Crystal record: Ta8CoSi3 (P422)

This crystal was built from Ta2Si (I4/mcm) by replacing 25% of the Si by Co in an ordered pattern.

How was it computed?
We optimised the atoms and lattice with plane-wave r2SCAN, keeping the symmetry. For comparison we relaxed it with the hybrid HSE06 and PBEsol.

Computing times, on virtual CPUs of a shared AMD EPYC server
Method | k-points | One run
r2SCAN | 6×5×5 | 74 s on 1 CPU
PBEsol | 6×5×5 | 41 s on 1 CPU
r2SCAN (second run) | 6×5×5 | 58 s on 1 CPU
HSE06 | 6×5×5 | 63 s on 6 CPUs
PBEsol+DMFT (w2dynamics) | 8×6×6 | not given
One run is the wall time to compute the 12-atom cell from scratch, at fixed geometry with those k-points, plus any analysis of its bands, orbitals and charges, which differs between methods. DMFT's k-points and times are for primitive cells, which can have fewer atoms, and one run covers its bands and all the iterations of its loop.

The properties listed below are for a state with no moment on Co. HSE06 tends to make a metal's bands too wide and its moments too large, so a GGA is often nearer to measurement. The density of states is a broadened average over interpolated bands, and can be 20% or more from the value at the Fermi level itself.

Where are the atoms?
The crystal is tetragonal (P422). Its primitive cell in extended XYZ format, in Å:
12
Lattice="0 0 4.9851 -6.1843 0 0 0 -6.1843 0" pbc="T T T"
Co 0 0 1.246
Si -3.092 -3.092 3.739
Si 0 0 3.739
Si -3.092 -3.092 1.246
Ta -5.221 -2.069 0.019
Ta -2.069 -5.221 2.473
Ta -4.115 -0.963 2.473
Ta -0.963 -4.115 0.019
Ta -4.115 -5.221 0.019
Ta -0.963 -2.069 2.473
Ta -5.221 -4.115 2.473
Ta -2.069 -0.963 0.019

What does the calculation predict?
Property | Method and value
Formation energy (eV/atom) | r2SCAN gives −0.532, HSE06 gives −0.550, PBEsol gives −0.545
Volume per atom (Å³) | r2SCAN gives 15.89, HSE06 gives 15.87, PBEsol gives 15.68
Bulk modulus (GPa) | HSE06 gives 235, PBEsol gives 229
Density of states within 0.4 eV of E_F (states/eV per atom) | r2SCAN gives 0.61, HSE06 gives 0.45, PBEsol gives 0.67

It has no band gap in r2SCAN, and the states at the Fermi level are mainly Ta d. It has none in HSE06 either. Dynamical mean-field theory (PBEsol+DMFT in w2dynamics; U = 7.3 eV and J = 0.88 eV on Co d) describes the paramagnet at 600 K. Such results depend on U and J. The paramagnet is a Fermi liquid. It has a mass enhancement of 1.0 and no large unscreened d moment.

What is known of its stability?
At 0 K, r2SCAN finds no imaginary vibration at the zone centre. Its r2SCAN energy of mixing from Ta2Si and Ta2Co in the I4/mcm structure is −31 meV/atom.